Crystal record: W2CSi (P-6m2)

The starting structure is that of WC (P-6m2), with half of the C replaced by Si in one ordered arrangement.

The geometry is from PBEsol (420 eV cutoff) under symmetry constraints. Values from the machine-learned potential PET-MAD-S 1.6 and r2SCAN follow a separate relaxation.

Computing times, on virtual CPUs of a shared Intel Xeon (Granite Rapids) server
Method | k-points | One run
PBEsol | 15×15×6 | 22 s on 1 CPU
r2SCAN | 15×15×6 | 38 s on 1 CPU
PET-MAD-S 1.6 | n/a | under 1 s on 1 CPU
One run is the wall time to compute the 4-atom cell from scratch, at fixed geometry with those k-points, plus any analysis of its bands, orbitals and charges, which differs between methods.

The density of states is a broadened average over interpolated bands, and can be 20% or more from the value at the Fermi level itself. The formation energy's elemental references include diamond-cubic C. The Fermi velocity is from interpolated bands, which at times puts it 10 to 20% too low.

The crystal is hexagonal, P-6m2 (No. 187), with a = 2.970 Å, c = 6.500 Å. Its sites are C 1e (2/3, 1/3, 0); Si 1f (2/3, 1/3, 1/2); W 2g (0, 0, 0.214).

Property | Method and value
Formation energy (eV/atom) | PBEsol gives −0.056, PET-MAD-S 1.6 gives −0.077, r2SCAN gives 0.023
Volume per atom (Å³) | PBEsol gives 12.41, PET-MAD-S 1.6 gives 12.50, r2SCAN gives 12.55
Bulk modulus (GPa) | PBEsol gives 301, PET-MAD-S 1.6 gives 278, r2SCAN gives 298
Density of states at E_F (states/eV per atom) | PBEsol gives 0.32, r2SCAN gives 0.29
Shear modulus (GPa) | PBEsol gives 178, PET-MAD-S 1.6 gives 147, r2SCAN gives 181
Debye temperature from elasticity (K) | PBEsol gives 516, PET-MAD-S 1.6 gives 470, r2SCAN gives 520
Highest phonon at Γ (cm⁻¹) | PBEsol gives 622, PET-MAD-S 1.6 gives 620, r2SCAN gives 612
Mean Fermi velocity (10⁵ m/s) | PBEsol gives 4.9, r2SCAN gives 5.1

It has no band gap in PBEsol, and the states at the Fermi level are mainly W d.

At 0 K, PBEsol finds no imaginary vibration at the zone centre.